Th4As3PTe4 (I-42m)

Th4As3PTe4 was modelled from ThAsTe (P4/nmm) by replacing 25% of the As by P in an ordered pattern.

We optimised the atoms and lattice with plane-wave r2SCAN, keeping the symmetry. For comparison we relaxed it with PBEsol and the machine-learned potential SevenNet-l3i5.

Computing times, on virtual CPUs of a shared Intel Xeon (Granite Rapids) server
Method | k-points | One run
r2SCAN | 5×5×5 | 4.3 min on 1 CPU
PBEsol | 5×5×5 | 3.1 min on 1 CPU
r2SCAN+SOC | 5×5×5 | 2 min on 16 CPUs
SevenNet-l3i5 | n/a | under 1 s on 1 CPU
One run is the wall time to compute the 12-atom cell from scratch, at fixed geometry with those k-points, plus any analysis of its bands, orbitals and charges, which differs between methods.

A machine-learned potential finds that this structure, once disturbed, distorts and gains at least 13 meV per atom. The formation energy's elemental references include orthorhombic P. The density of states is a broadened average over interpolated bands, and can be 20% or more from the value at the Fermi level itself.

data_Th4As3PTe4
_symmetry_space_group_name_H-M 'I-42m'
_symmetry_Int_Tables_number 121
_cell_length_a 6.108
_cell_length_b 6.108
_cell_length_c 17.639
_cell_angle_alpha 90
_cell_angle_beta 90
_cell_angle_gamma 90
loop_
_atom_site_label
_atom_site_fract_x
_atom_site_fract_y
_atom_site_fract_z
P1 0 0 0
As1 0 0 0.5
As2 0 0.5 0
Te1 0.2526 0.2526 0.1858
Th1 0.2545 0.2545 0.3808

Formation energy (eV/atom): r2SCAN gives −1.358, PBEsol gives −1.186, SevenNet-l3i5 gives −1.182
Volume per atom (Å³): r2SCAN gives 27.42, PBEsol gives 26.16, SevenNet-l3i5 gives 27.29
Bulk modulus (GPa): r2SCAN gives 78, PBEsol gives 85, SevenNet-l3i5 gives 70
Density of states within 0.4 eV of E_F (states/eV per atom): r2SCAN gives 0.25, PBEsol gives 0.30
Shear modulus (GPa): r2SCAN gives 38, PBEsol gives 40, SevenNet-l3i5 gives 23

It has no band gap in r2SCAN, and the states at the Fermi level are mainly Th d, Th f and As p.

At 0 K, PBEsol finds no imaginary vibration at the zone centre, though SevenNet-l3i5 finds a vibration that is very soft or unstable.